Relaxed structures: KLi2AsS4

In KLi2AsS4, every As atom was replaced by P, Sb or Bi. Each began in the structure of KLi2AsS4, and the atoms and the lattice relaxed within its symmetry.

KLi2AsS4 (I-42m), relaxed in r2SCAN:
{"group": "I-42m", "cell": {"a": 6.593, "c": 8.253}, "sites": [["As", "2b", 0, 0, 0.5], ["K", "2a", 0, 0, 0], ["Li", "4d", 0, 0.5, 0.25], ["S", "8i", 0.1908, 0.1908, 0.3486]]}

KLi2PS4 (I-42m), relaxed in r2SCAN:
{"group": "I-42m", "cell": {"a": 6.497, "c": 8.123}, "sites": [["K", "2a", 0, 0, 0], ["Li", "4d", 0, 0.5, 0.25], ["P", "2b", 0, 0, 0.5], ["S", "8i", 0.1833, 0.1833, 0.3557]]}

KLi2PS4 (I-42m), relaxed in PBEsol:
{"group": "I-42m", "cell": {"a": 6.453, "c": 8.002}, "sites": [["K", "2a", 0, 0, 0], ["Li", "4d", 0, 0.5, 0.25], ["P", "2b", 0, 0, 0.5], ["S", "8i", 0.1849, 0.1849, 0.3534]]}

KLi2PS4 (I-42m), relaxed in HSE06:
{"group": "I-42m", "cell": {"a": 6.479, "c": 8.218}, "sites": [["K", "2a", 0, 0, 0], ["Li", "4d", 0, 0.5, 0.25], ["P", "2b", 0, 0, 0.5], ["S", "8i", 0.1828, 0.1828, 0.3567]]}

KLi2SbS4 (I-42m), relaxed in HSE06:
{"group": "I-42m", "cell": {"a": 6.692, "c": 8.648}, "sites": [["K", "2a", 0, 0, 0], ["Li", "4d", 0, 0.5, 0.25], ["S", "8i", 0.2004, 0.2004, 0.3424], ["Sb", "2b", 0, 0, 0.5]]}

KLi2BiS4 (I-42m), relaxed in PBEsol:
{"group": "I-42m", "cell": {"a": 6.723, "c": 8.481}, "sites": [["Bi", "2b", 0, 0, 0.5], ["K", "2a", 0, 0, 0], ["Li", "4d", 0, 0.5, 0.25], ["S", "8i", 0.2096, 0.2096, 0.3302]]}

KLi2BiS4 (I-42m), relaxed in HSE06:
{"group": "I-42m", "cell": {"a": 6.747, "c": 8.785}, "sites": [["Bi", "2b", 0, 0, 0.5], ["K", "2a", 0, 0, 0], ["Li", "4d", 0, 0.5, 0.25], ["S", "8i", 0.2065, 0.2065, 0.3367]]}

KLi2PS4 (I-42m), held on the lattice of KLi2AsS4, relaxed in r2SCAN:
{"group": "I-42m", "cell": {"a": 6.593, "c": 8.253}, "sites": [["K", "2a", 0, 0, 0], ["Li", "4d", 0, 0.5, 0.25], ["P", "2b", 0, 0, 0.5], ["S", "8i", 0.181, 0.181, 0.3572]]}

KLi2PS4 (I-42m), held on the lattice of KLi2AsS4, relaxed in PBEsol:
{"group": "I-42m", "cell": {"a": 6.546, "c": 8.133}, "sites": [["K", "2a", 0, 0, 0], ["Li", "4d", 0, 0.5, 0.25], ["P", "2b", 0, 0, 0.5], ["S", "8i", 0.1826, 0.1826, 0.3549]]}

KLi2PS4 (I-42m), held on the lattice of KLi2AsS4, relaxed in HSE06:
{"group": "I-42m", "cell": {"a": 6.571, "c": 8.372}, "sites": [["K", "2a", 0, 0, 0], ["Li", "4d", 0, 0.5, 0.25], ["P", "2b", 0, 0, 0.5], ["S", "8i", 0.1806, 0.1806, 0.3587]]}
